Relaxed structures: HfN

A uniaxial stress strained HfN along [0001]. Positive strain is tensile. The atoms and the rest of the lattice relaxed, so that the only stress is the imposed one.

HfN (P63/mmc), relaxed in MS-PBEl (VASP):
{"group": "P6_3/mmc", "cell": {"a": 3.135, "c": 5.413}, "sites": [["Hf", "2c", "1/3", "2/3", 0.25], ["N", "2a", 0, 0, 0]]}

HfN (P63/mmc), relaxed in r2SCAN+rVV10 (our DFT code):
{"group": "P6_3/mmc", "cell": {"a": 3.136, "c": 5.414}, "sites": [["Hf", "2c", "1/3", "2/3", 0.25], ["N", "2a", 0, 0, 0]]}

HfN (P63/mmc), relaxed in HISS (our DFT code):
{"group": "P6_3/mmc", "cell": {"a": 3.138, "c": 5.393}, "sites": [["Hf", "2c", "1/3", "2/3", 0.25], ["N", "2a", 0, 0, 0]]}

HfN (P63/mmc), relaxed in HSE06 (our DFT code):
{"group": "P6_3/mmc", "cell": {"a": 3.145, "c": 5.408}, "sites": [["Hf", "2c", "1/3", "2/3", 0.25], ["N", "2a", 0, 0, 0]]}

HfN (P63/mmc), -0.75% uniaxial strain along [0001], relaxed in r2SCAN (our DFT code):
{"group": "P6_3/mmc", "cell": {"a": 3.148, "c": 5.386}, "sites": [["Hf", "2c", "1/3", "2/3", 0.25], ["N", "2a", 0, 0, 0]]}

HfN (P63/mmc), -0.75% uniaxial strain along [0001], relaxed in PBEsol (GPAW):
{"group": "P6_3/mmc", "cell": {"a": 3.135, "c": 5.359}, "sites": [["Hf", "2c", "1/3", "2/3", 0.25], ["N", "2a", 0, 0, 0]]}

HfN (P63/mmc), -0.75% uniaxial strain along [0001], relaxed in MS-PBEl (VASP):
{"group": "P6_3/mmc", "cell": {"a": 3.139, "c": 5.373}, "sites": [["Hf", "2c", "1/3", "2/3", 0.25], ["N", "2a", 0, 0, 0]]}

HfN (P63/mmc), -0.75% uniaxial strain along [0001], relaxed in r2SCAN+rVV10 (our DFT code):
{"group": "P6_3/mmc", "cell": {"a": 3.141, "c": 5.374}, "sites": [["Hf", "2c", "1/3", "2/3", 0.25], ["N", "2a", 0, 0, 0]]}

HfN (P63/mmc), -0.75% uniaxial strain along [0001], relaxed in HISS (our DFT code):
{"group": "P6_3/mmc", "cell": {"a": 3.142, "c": 5.353}, "sites": [["Hf", "2c", "1/3", "2/3", 0.25], ["N", "2a", 0, 0, 0]]}

HfN (P63/mmc), -0.75% uniaxial strain along [0001], relaxed in HSE06 (our DFT code):
{"group": "P6_3/mmc", "cell": {"a": 3.149, "c": 5.368}, "sites": [["Hf", "2c", "1/3", "2/3", 0.25], ["N", "2a", 0, 0, 0]]}

HfN (P63/mmc), -1.5% uniaxial strain along [0001], relaxed in r2SCAN (our DFT code):
{"group": "P6_3/mmc", "cell": {"a": 3.152, "c": 5.346}, "sites": [["Hf", "2c", "1/3", "2/3", 0.25], ["N", "2a", 0, 0, 0]]}

HfN (P63/mmc), -1.5% uniaxial strain along [0001], relaxed in PBEsol (GPAW):
{"group": "P6_3/mmc", "cell": {"a": 3.14, "c": 5.319}, "sites": [["Hf", "2c", "1/3", "2/3", 0.25], ["N", "2a", 0, 0, 0]]}

HfN (P63/mmc), -1.5% uniaxial strain along [0001], relaxed in MS-PBEl (VASP):
{"group": "P6_3/mmc", "cell": {"a": 3.143, "c": 5.332}, "sites": [["Hf", "2c", "1/3", "2/3", 0.25], ["N", "2a", 0, 0, 0]]}

HfN (P63/mmc), -1.5% uniaxial strain along [0001], relaxed in r2SCAN+rVV10 (our DFT code):
{"group": "P6_3/mmc", "cell": {"a": 3.145, "c": 5.334}, "sites": [["Hf", "2c", "1/3", "2/3", 0.25], ["N", "2a", 0, 0, 0]]}

HfN (P63/mmc), -1.5% uniaxial strain along [0001], relaxed in HISS (our DFT code):
{"group": "P6_3/mmc", "cell": {"a": 3.146, "c": 5.312}, "sites": [["Hf", "2c", "1/3", "2/3", 0.25], ["N", "2a", 0, 0, 0]]}

HfN (P63/mmc), -1.5% uniaxial strain along [0001], relaxed in HSE06 (our DFT code):
{"group": "P6_3/mmc", "cell": {"a": 3.153, "c": 5.327}, "sites": [["Hf", "2c", "1/3", "2/3", 0.25], ["N", "2a", 0, 0, 0]]}

HfN (P63/mmc), -2.25% uniaxial strain along [0001], relaxed in r2SCAN (our DFT code):
{"group": "P6_3/mmc", "cell": {"a": 3.156, "c": 5.305}, "sites": [["Hf", "2c", "1/3", "2/3", 0.25], ["N", "2a", 0, 0, 0]]}

HfN (P63/mmc), -2.25% uniaxial strain along [0001], relaxed in PBEsol (GPAW):
{"group": "P6_3/mmc", "cell": {"a": 3.145, "c": 5.278}, "sites": [["Hf", "2c", "1/3", "2/3", 0.25], ["N", "2a", 0, 0, 0]]}

HfN (P63/mmc), -2.25% uniaxial strain along [0001], relaxed in MS-PBEl (VASP):
{"group": "P6_3/mmc", "cell": {"a": 3.147, "c": 5.292}, "sites": [["Hf", "2c", "1/3", "2/3", 0.25], ["N", "2a", 0, 0, 0]]}

HfN (P63/mmc), -2.25% uniaxial strain along [0001], relaxed in r2SCAN+rVV10 (our DFT code):
{"group": "P6_3/mmc", "cell": {"a": 3.149, "c": 5.293}, "sites": [["Hf", "2c", "1/3", "2/3", 0.25], ["N", "2a", 0, 0, 0]]}

HfN (P63/mmc), -2.25% uniaxial strain along [0001], relaxed in HISS (our DFT code):
{"group": "P6_3/mmc", "cell": {"a": 3.149, "c": 5.272}, "sites": [["Hf", "2c", "1/3", "2/3", 0.25], ["N", "2a", 0, 0, 0]]}

HfN (P63/mmc), -2.25% uniaxial strain along [0001], relaxed in HSE06 (our DFT code):
{"group": "P6_3/mmc", "cell": {"a": 3.157, "c": 5.287}, "sites": [["Hf", "2c", "1/3", "2/3", 0.25], ["N", "2a", 0, 0, 0]]}

HfN (P63/mmc), -2.25% uniaxial strain along [0001], other dimensions held, relaxed in r2SCAN (our DFT code):
{"group": "P6_3/mmc", "cell": {"a": 3.144, "c": 5.305}, "sites": [["Hf", "2c", "1/3", "2/3", 0.25], ["N", "2a", 0, 0, 0]]}

HfN (P63/mmc), -2.25% uniaxial strain along [0001], other dimensions held, relaxed in PBEsol (GPAW):
{"group": "P6_3/mmc", "cell": {"a": 3.131, "c": 5.278}, "sites": [["Hf", "2c", "1/3", "2/3", 0.25], ["N", "2a", 0, 0, 0]]}

HfN (P63/mmc), -2.25% uniaxial strain along [0001], other dimensions held, relaxed in MS-PBEl (VASP):
{"group": "P6_3/mmc", "cell": {"a": 3.134, "c": 5.292}, "sites": [["Hf", "2c", "1/3", "2/3", 0.25], ["N", "2a", 0, 0, 0]]}

HfN (P63/mmc), -2.25% uniaxial strain along [0001], other dimensions held, relaxed in r2SCAN+rVV10 (our DFT code):
{"group": "P6_3/mmc", "cell": {"a": 3.136, "c": 5.293}, "sites": [["Hf", "2c", "1/3", "2/3", 0.25], ["N", "2a", 0, 0, 0]]}

HfN (P63/mmc), -2.25% uniaxial strain along [0001], other dimensions held, relaxed in HISS (our DFT code):
{"group": "P6_3/mmc", "cell": {"a": 3.138, "c": 5.272}, "sites": [["Hf", "2c", "1/3", "2/3", 0.25], ["N", "2a", 0, 0, 0]]}

HfN (P63/mmc), -2.25% uniaxial strain along [0001], other dimensions held, relaxed in HSE06 (our DFT code):
{"group": "P6_3/mmc", "cell": {"a": 3.145, "c": 5.287}, "sites": [["Hf", "2c", "1/3", "2/3", 0.25], ["N", "2a", 0, 0, 0]]}
